Relaxed structures: In4Al2P3As3

In In4Al2P3As3, a fraction x of the As atoms was replaced by Sb. Every composition used one cell of 12 atoms with 3 of these sites, and the atoms and the lattice relaxed.

In4Al2P3As3 (R3), relaxed in PBEsol (VASP):
{"group": "R3", "cell": {"a": 7.126, "c": 20.373}, "sites": [["Al", "3a", 0, 0, 0.1659], ["Al", "3a", 0, 0, 0.8283], ["As", "3a", 0, 0, 0.2877], ["As", "3a", 0, 0, 0.6257], ["As", "3a", 0, 0, 0.9495], ["In", "3a", 0, 0, 0.4979], ["In", "9b", 0.0017, 0.6733, 0.0034], ["P", "9b", 0.0187, 0.6825, 0.7953]]}

In4Al2P3SbAs2 (R3), relaxed in PBEsol (VASP):
{"group": "R3", "cell": {"a": 7.209, "c": 20.615}, "sites": [["Al", "3a", 0, 0, 0.1676], ["Al", "3a", 0, 0, 0.8257], ["As", "3a", 0, 0, 0.2888], ["As", "3a", 0, 0, 0.9467], ["In", "3a", 0, 0, 0.4941], ["In", "9b", 0.0086, 0.6494, 0.6716], ["P", "9b", 0.0217, 0.6815, 0.7953], ["Sb", "3a", 0, 0, 0.6271]]}

In4Al2P3Sb2As (R3), relaxed in PBEsol (VASP):
{"group": "R3", "cell": {"a": 7.286, "c": 20.95}, "sites": [["Al", "3a", 0, 0, 0.1802], ["Al", "3a", 0, 0, 0.8346], ["As", "3a", 0, 0, 0.714], ["In", "3a", 0, 0, 0.5024], ["In", "9b", 0.0082, 0.6527, 0.3264], ["P", "9b", 0.0061, 0.6555, 0.5381], ["Sb", "3a", 0, 0, 0.0536], ["Sb", "3a", 0, 0, 0.3706]]}

In4Al2P3Sb3 (R3), relaxed in PBEsol (VASP):
{"group": "R3", "cell": {"a": 7.371, "c": 21.292}, "sites": [["Al", "3a", 0, 0, 0.1773], ["Al", "3a", 0, 0, 0.8395], ["In", "3a", 0, 0, 0.5055], ["In", "9b", 0.0088, 0.6697, 0.6577], ["P", "9b", 0.0029, 0.651, 0.538], ["Sb", "3a", 0, 0, 0.0518], ["Sb", "3a", 0, 0, 0.3747], ["Sb", "3a", 0, 0, 0.7131]]}
